Computed properties of TaNbW6S12Se4 (Imm2)

TaNbW6S12Se4 was derived from NbW3S6Se2 (P-6m2; itself made from WS2 by substitution) by replacing 50% of the Nb by Ta in an ordered pattern.

Method
Our DFT code relaxed the cell in r2SCAN+D3(BJ), with our DFT code's soft PAW datasets, plane waves to 500 eV, Gaussian smearing of 0.1 eV. A copy was also relaxed with rVV10 (our DFT code).

Computing times, on virtual CPUs of a shared AMD EPYC server
Method | k-points | One run
r2SCAN+D3(BJ) (our DFT code) | 9×9×9 | 5.1 min on 16 CPUs
r2SCAN+D3(BJ) (VASP) | 9×9×9 | not given
rVV10 (our DFT code) | 9×9×9 | 5.6 min on 8 CPUs
One run is the wall time to compute the 24-atom cell from scratch, at fixed geometry with those k-points, plus any analysis of its bands, orbitals and charges, which differs between methods.

The formation energy's elemental references include the S8 molecule. The density of states is a broadened average over interpolated bands, and can be 20% or more from the value at the Fermi level itself.

Structure
Orthorhombic, Imm2 (No. 44), with a = 3.231 Å, b = 50.129 Å, c = 5.599 Å
S 4d (0, 0.2807, 2/3), 4d (0, 0.2193, 2/3), 4d (0, 0.0965, 0.333), 4d (0, 0.4035, 0.333), 4d (0, 0.1579, 1/3), 4d (0, 0.3421, 0.333)
Se 4d (0, 0.4657, 0.667), 4d (0, 0.0350, 0.666)
Ta 2a (0, 0, 0.338)
Nb 2b (0, 1/2, 0.329)
W 4d (0, 0.3728, 2/3), 4d (0, 0.1272, 0.667), 4d (0, 1/4, 0.333)

Properties
Property | Method and value
Formation energy (eV/atom) | r2SCAN+D3(BJ) gives −0.944, rVV10 gives −0.827
Volume per atom (Å³) | r2SCAN+D3(BJ) gives 18.89, rVV10 gives 19.59
Density of states within 0.4 eV of E_F (states/eV per atom) | r2SCAN+D3(BJ) gives 0.20, rVV10 gives 0.22

It has no band gap in r2SCAN+D3(BJ), and the states at the Fermi level are mainly Se p, Nb d and Ta d. The tight-binding model GFN1-xTB disagrees on the density of states within 0.4 eV of E_F, giving 0.34 states/eV per atom.